Relaxed structures: RuCo3GeSi3

In RuCo3GeSi3, every Co atom was replaced by Ni, Pd or Pt. Each began in the structure of RuCo3GeSi3, and the atoms and the lattice relaxed within its symmetry.

RuPd3GeSi3 (R3), held on the lattice of RuCo3GeSi3, relaxed in PBEsol (VASP):
{"group": "R3", "cell": {"a": 6.353, "c": 7.932}, "sites": [["Ge", "3a", 0, 0, 0.8511], ["Pd", "9b", 0.0363, 0.7726, 0.6138], ["Ru", "3a", 0, 0, 0.1559], ["Si", "9b", 0.1066, 0.3979, 0.0505]]}
